Crystal record: HfZrB4 (Pmma)

This crystal was built from ZrB2 (P6/mmm) by making a 2 + 2 superlattice of Zr and Hf (11-20) planes.

How was it computed?
Our DFT code relaxed the cell in r2SCAN, with our DFT code's soft PAW datasets, plane waves to 500 eV, Gaussian smearing of 0.1 eV. A copy was also relaxed with PBEsol (our DFT code).

Computing times, on virtual CPUs of a shared AMD EPYC server
Method | k-points | One run
r2SCAN (our DFT code) | 9×6×5 | 73 s on 1 CPU
PBEsol (our DFT code) | 9×6×5 | 28 s on 1 CPU
MS2 (GPAW) | 9×6×5 | not given
HSE06 (our DFT code) | 9×6×5 | 2 min on 4 CPUs
One run is the wall time to compute the 12-atom cell from scratch, at fixed geometry with those k-points, plus any analysis of its bands, orbitals and charges, which differs between methods.

The resistivity is only the part that phonons cause in a perfect, ordered crystal, by the Boltzmann equation with harmonic phonons and no thermal expansion. In tests, half of 74 compounds measured 1.1 to 2 times r2SCAN's value, or 1.2 to 2.1 times PBEsol's, in part from their defects. A quarter measured more, carbides often several times as much, and a few about a third less than was computed. Spin-orbit coupling is left out, and can matter with Hf: in tests with Ta, W, Re, Ir and Pt, leaving it out put the resistivity 4 to 36% low. The mean over directions is the inverse of the mean conductivity, and is near a polycrystal's value.

What does the calculation predict?
Property | Method and value
Formation energy (eV/atom) | r2SCAN gives −1.068, PBEsol gives −1.082
Volume per atom (Å³) | r2SCAN gives 10.09, PBEsol gives 9.91
Resistivity from phonons at 300 K (mean over directions), in μΩ cm | r2SCAN gives 5.11, PBEsol gives 4.80
Bulk modulus (GPa) | PBEsol gives 256

It has no band gap in r2SCAN, and the states at the Fermi level are mainly Zr d, Hf d and B p. It has none in HSE06 either.

What has been measured?
A sample of this composition has been made, with a cell that fits P6/mmm (Hill, 2015).

What is known of its stability?
At 0 K, r2SCAN finds no imaginary vibration in a supercell of 192 atoms.

Where are the atoms?
data_HfZrB4
_symmetry_space_group_name_H-M 'Pmma'
_symmetry_Int_Tables_number 51
_cell_length_a 5.459
_cell_length_b 3.517
_cell_length_c 6.303
_cell_angle_alpha 90
_cell_angle_beta 90
_cell_angle_gamma 90
loop_
_atom_site_label
_atom_site_fract_x
_atom_site_fract_y
_atom_site_fract_z
B1 0.0828 0.5 0.6239
B2 0.0839 0.5 0.1263
Hf1 0.25 0 0.3753
Zr1 0.75 0 0.1252